Relaxed structures: AlBN2

Hydrostatic pressure was applied to AlBN2. The atoms and the lattice relaxed at each pressure.

AlBN2 (P3m1), unstable to distortion according to a learned potential, relaxed in rev-vdW-DF2 (VASP):
{"group": "P3m1", "cell": {"a": 2.786, "c": 13.994}, "sites": [["Al", "1a", 0, 0, 0.3079], ["Al", "1a", 0, 0, 0.9813], ["Al", "1b", "1/3", "2/3", 0.8068], ["B", "1a", 0, 0, 0.6363], ["B", "1b", "1/3", "2/3", 0.1463], ["B", "1b", "1/3", "2/3", 0.4735], ["N", "1b", "1/3", "2/3", 0.0398], ["N", "1b", "1/3", "2/3", 0.3661], ["N", "1b", "1/3", "2/3", 0.6719], ["N", "1c", "2/3", "1/3", 0.1888], ["N", "1c", "2/3", "1/3", 0.5121], ["N", "1c", "2/3", "1/3", 0.8692]]}

AlBN2 (P3m1), at 2 GPa, relaxed in rev-vdW-DF2 (VASP):
{"group": "P3m1", "cell": {"a": 2.778, "c": 13.946}, "sites": [["Al", "1a", 0, 0, 0.3076], ["Al", "1a", 0, 0, 0.981], ["Al", "1b", "1/3", "2/3", 0.8066], ["B", "1a", 0, 0, 0.6358], ["B", "1b", "1/3", "2/3", 0.1465], ["B", "1b", "1/3", "2/3", 0.4737], ["N", "1b", "1/3", "2/3", 0.0399], ["N", "1b", "1/3", "2/3", 0.3663], ["N", "1b", "1/3", "2/3", 0.6717], ["N", "1c", "2/3", "1/3", 0.1892], ["N", "1c", "2/3", "1/3", 0.5126], ["N", "1c", "2/3", "1/3", 0.8694]]}

AlBN2 (P3m1), at 4 GPa, relaxed in rev-vdW-DF2 (VASP):
{"group": "P3m1", "cell": {"a": 2.771, "c": 13.9}, "sites": [["Al", "1a", 0, 0, 0.3073], ["Al", "1a", 0, 0, 0.9807], ["Al", "1b", "1/3", "2/3", 0.8063], ["B", "1a", 0, 0, 0.6353], ["B", "1b", "1/3", "2/3", 0.1466], ["B", "1b", "1/3", "2/3", 0.4738], ["N", "1b", "1/3", "2/3", 0.04], ["N", "1b", "1/3", "2/3", 0.3664], ["N", "1b", "1/3", "2/3", 0.6715], ["N", "1c", "2/3", "1/3", 0.1895], ["N", "1c", "2/3", "1/3", 0.513], ["N", "1c", "2/3", "1/3", 0.8696]]}

AlBN2 (P3m1), at 6 GPa, relaxed in rev-vdW-DF2 (VASP):
{"group": "P3m1", "cell": {"a": 2.764, "c": 13.858}, "sites": [["Al", "1a", 0, 0, 0.3071], ["Al", "1a", 0, 0, 0.9804], ["Al", "1b", "1/3", "2/3", 0.8061], ["B", "1a", 0, 0, 0.6349], ["B", "1b", "1/3", "2/3", 0.1467], ["B", "1b", "1/3", "2/3", 0.4739], ["N", "1b", "1/3", "2/3", 0.04], ["N", "1b", "1/3", "2/3", 0.3665], ["N", "1b", "1/3", "2/3", 0.6714], ["N", "1c", "2/3", "1/3", 0.1898], ["N", "1c", "2/3", "1/3", 0.5134], ["N", "1c", "2/3", "1/3", 0.8698]]}

AlBN2 (P3m1), at 8 GPa, relaxed in rev-vdW-DF2 (VASP):
{"group": "P3m1", "cell": {"a": 2.757, "c": 13.817}, "sites": [["Al", "1a", 0, 0, 0.3069], ["Al", "1a", 0, 0, 0.9801], ["Al", "1b", "1/3", "2/3", 0.8059], ["B", "1a", 0, 0, 0.6346], ["B", "1b", "1/3", "2/3", 0.1468], ["B", "1b", "1/3", "2/3", 0.4741], ["N", "1b", "1/3", "2/3", 0.0401], ["N", "1b", "1/3", "2/3", 0.3666], ["N", "1b", "1/3", "2/3", 0.6712], ["N", "1c", "2/3", "1/3", 0.19], ["N", "1c", "2/3", "1/3", 0.5137], ["N", "1c", "2/3", "1/3", 0.8699]]}
